V3Cr (Immm)

The starting structure is a calculated one from the Alexandria database (agm001283433).

How was it computed?
The geometry is from r2SCAN (our DFT code, 500 eV cutoff) under symmetry constraints. Values from the hybrid HSE06 (our DFT code) and PBEsol (our DFT code) follow a separate relaxation.

Computing times, on virtual CPUs of a shared Intel Xeon server
Method | k-points | One run
r2SCAN (our DFT code) | 12×12×12 | 2.7 min on 1 CPU
PBEsol (our DFT code) | 12×12×12 | 2 min on 1 CPU
MS-PBEl (VASP) | 12×12×12 | not given
r2SCAN (our DFT code, second run) | 12×12×12 | 76 s on 1 CPU
HSE06 (our DFT code) | 10×10×10 | 3 min on 6 CPUs
HISS (our DFT code) | 10×10×10 | 2.4 min on 4 CPUs
RPA@r2SCAN (VASP) | n/a | not given
One run is the wall time to compute the 4-atom cell from scratch, at fixed geometry with those k-points, plus any analysis of its bands, orbitals and charges, which differs between methods. The RPA's time for a cell covers about twenty starts of its program, on the primitive cell and several k-meshes, which count as one run.

The properties listed below are for a state with no moment on Cr. HSE06 tends to make a metal's bands too wide and its moments too large, so a GGA is often nearer to measurement. The density of states is a broadened average over interpolated bands, and can be 20% or more from the value at the Fermi level itself.

Where are the atoms?
data_V3Cr
_symmetry_space_group_name_H-M 'Immm'
_symmetry_Int_Tables_number 71
_cell_length_a 2.927
_cell_length_b 4.16
_cell_length_c 8.345
_cell_angle_alpha 90
_cell_angle_beta 90
_cell_angle_gamma 90
loop_
_atom_site_label
_atom_site_fract_x
_atom_site_fract_y
_atom_site_fract_z
V1 0 0 0
V2 0 0.5 0.2394
Cr1 0 0 0.5

What is known of its stability?
At 0 K, r2SCAN finds no imaginary vibration at the zone centre. The RPA's numerical error is about 5 meV per atom in a crystal with a clear gap and 15 in one without, or at times three times that, so it doesn't resolve smaller differences. Its formation energies count from magnetic elements whose own energies can be 0.1 to 0.2 eV per atom off. In RPA@r2SCAN (VASP), at the r2SCAN geometry, this crystal's formation energy from the elements is −0.038 eV/atom.

What does the calculation predict?
Property | Method and value
Formation energy (eV/atom) | r2SCAN gives 0.014, HSE06 gives 0.182, PBEsol gives −0.051
Volume per atom (Å³) | r2SCAN gives 12.70, HSE06 gives 12.51, PBEsol gives 12.43
Bulk modulus (GPa) | PBEsol gives 216
Density of states at E_F (states/eV per atom) | r2SCAN gives 1.18, HSE06 gives 0.83, PBEsol gives 1.23
Shear modulus (GPa) | PBEsol gives 37

It has no band gap in r2SCAN, and the states at the Fermi level are mainly V d. It has none in HSE06 or HISS either. In GPAW, PBEsol gives a shear modulus of 44 GPa (while in our DFT code it gives 37 GPa). The machine-learned potential MACE-MPA-0 disagrees on the shear modulus, giving 71 GPa.